Relaxed structures: CaZnP

Films of CaZnP with (110) faces were cut to different thicknesses. Each has the bulk's composition, and bare surfaces. Indices refer to the conventional cell of the ordered crystal (C2/m). The in-plane lattice was held at the bulk's, and all atoms relaxed.

The (110) surface of CaZnP (C2/m), 3.7 Å film, relaxed in r2SCAN (VASP):
6
Lattice="6.4534 0.0044 0 -0.9134 5.2368 0 0 0 15.8581" pbc="T T F"
Zn 6 0.373 6.491
Ca 3.827 2.623 7.34
P 0.915 2.038 7.45
P 4.622 0.027 8.409
Ca 0.797 4.678 8.518
Zn 5.992 1.696 9.368

The (110) surface of CaZnP (C2/m), 3.7 Å film, relaxed in PBEsol (GPAW):
6
Lattice="6.3865 0.0001 0 -0.9073 5.1875 0 0 0 15.8581" pbc="T T F"
Zn 5.941 0.329 6.5
P 0.904 2.026 7.435
Ca 3.802 2.592 7.356
P 4.575 0.015 8.423
Ca 0.77 4.636 8.502
Zn 5.924 1.712 9.359

The (110) surface of CaZnP (C2/m), 7.4 Å film, relaxed in r2SCAN (VASP):
12
Lattice="6.4534 0.0044 0 -0.9134 5.2368 0 0 0 19.5795" pbc="T T F"
Zn 5.925 0.467 6.453
P 0.974 2.05 7.296
Ca 3.884 2.644 7.346
Ca 0.789 4.708 8.36
P 3.658 5.207 8.507
Zn -0.265 1.826 9.346
Zn 4.888 3.887 10.233
P 0.965 0.505 11.073
Ca 3.834 1.004 11.219
Ca 0.739 3.069 12.233
P 3.65 3.662 12.284
Zn 6.066 0.014 13.126

The (110) surface of CaZnP (C2/m), 7.4 Å film, relaxed in PBEsol (GPAW):
12
Lattice="6.3865 0.0001 0 -0.9073 5.1875 0 0 0 19.5795" pbc="T T F"
Zn 5.881 0.412 6.483
P 0.964 2.04 7.304
Ca 3.862 2.614 7.381
Ca 0.774 4.663 8.374
P 3.613 5.155 8.521
Zn -0.264 1.802 9.35
Zn 4.836 3.853 10.23
P 0.959 0.5 11.058
Ca 3.798 0.992 11.206
Ca 0.71 3.042 12.198
P 3.607 3.615 12.276
Zn 5.985 0.056 13.096

The (110) surface of CaZnP (C2/m), 11.2 Å film, relaxed in r2SCAN (VASP):
18
Lattice="6.4534 0.0044 0 -0.9134 5.2368 0 0 0 23.3008" pbc="T T F"
Zn 6.072 0.337 6.538
P 1.002 2.081 7.243
Ca 3.951 2.649 7.313
Ca 0.861 4.715 8.385
P 4.577 0.013 8.507
Zn -0.223 1.827 9.311
Zn 4.916 3.895 10.183
P 1.002 0.479 11.025
Ca 3.878 1.015 11.202
Ca 0.744 3.109 12.099
P 3.62 3.645 12.276
Zn 6.16 0.234 13.118
Zn 4.845 2.297 13.99
P 0.045 4.111 14.794
Ca 2.848 4.646 14.916
Ca 0.671 1.475 15.988
P 3.62 2.043 16.058
Zn 5.004 3.792 16.763

The (110) surface of CaZnP (C2/m), 11.2 Å film, relaxed in PBEsol (GPAW):
18
Lattice="6.3865 0.0001 0 -0.9073 5.1875 0 0 0 23.3008" pbc="T T F"
Zn 6.015 0.279 6.589
P 0.984 2.064 7.26
Ca 3.924 2.604 7.366
Ca 0.842 4.661 8.424
P 4.521 0.003 8.536
Zn -0.222 1.796 9.327
Zn 4.858 3.848 10.195
P 0.993 0.471 11.027
Ca 3.843 1.005 11.208
Ca 0.729 3.077 12.093
P 3.579 3.611 12.273
Zn 6.1 0.234 13.106
Zn 4.794 2.286 13.974
P 0.051 4.079 14.765
Ca 2.822 4.608 14.877
Ca 0.648 1.478 15.935
P 3.587 2.017 16.041
Zn 4.943 3.802 16.712

The (110) surface of CaZnP (C2/m), 14.9 Å film, relaxed in r2SCAN (VASP):
24
Lattice="6.4534 0.0044 0 -0.9134 5.2368 0 0 0 27.0221" pbc="T T F"
Zn 6.088 0.312 6.563
P 1.011 2.082 7.209
Ca 3.97 2.637 7.298
Ca 0.878 4.709 8.372
P 4.581 0.007 8.493
Zn -0.204 1.824 9.29
Zn 4.931 3.878 10.171
P 1.014 0.479 10.996
Ca 3.892 1.006 11.179
Ca 0.764 3.118 12.096
P 3.622 3.632 12.273
Zn 6.183 0.236 13.083
Zn 4.891 2.304 13.939
P 0.086 4.14 14.749
Ca 2.944 4.654 14.926
Ca 0.73 1.529 15.843
P 3.607 2.057 16.026
Zn 5.23 3.898 16.851
Zn 4.826 0.712 17.733
P 0.04 2.528 18.529
Ca 2.83 3.063 18.65
Ca -0.262 5.136 19.724
P 3.61 0.453 19.813
Zn 4.986 2.228 20.459

The (110) surface of CaZnP (C2/m), 14.9 Å film, relaxed in PBEsol (GPAW):
24
Lattice="6.3865 0.0001 0 -0.9073 5.1875 0 0 0 27.0221" pbc="T T F"
Zn 6.03 0.271 6.607
P 0.986 2.074 7.241
Ca 3.933 2.6 7.364
Ca 0.852 4.661 8.426
P 4.524 0.001 8.535
Zn -0.21 1.798 9.317
Zn 4.868 3.838 10.198
P 0.999 0.473 11.015
Ca 3.853 0.996 11.198
Ca 0.745 3.086 12.102
P 3.576 3.596 12.286
Zn 6.116 0.226 13.088
Zn 4.842 2.283 13.934
P 0.088 4.1 14.736
Ca 2.92 4.61 14.92
Ca 0.719 1.512 15.824
P 3.572 2.035 16.007
Zn 5.183 3.858 16.824
Zn 4.782 0.71 17.705
P 0.048 2.507 18.487
Ca 2.813 3.035 18.596
Ca -0.269 5.096 19.659
P 3.586 0.434 19.781
Zn 4.928 2.238 20.415
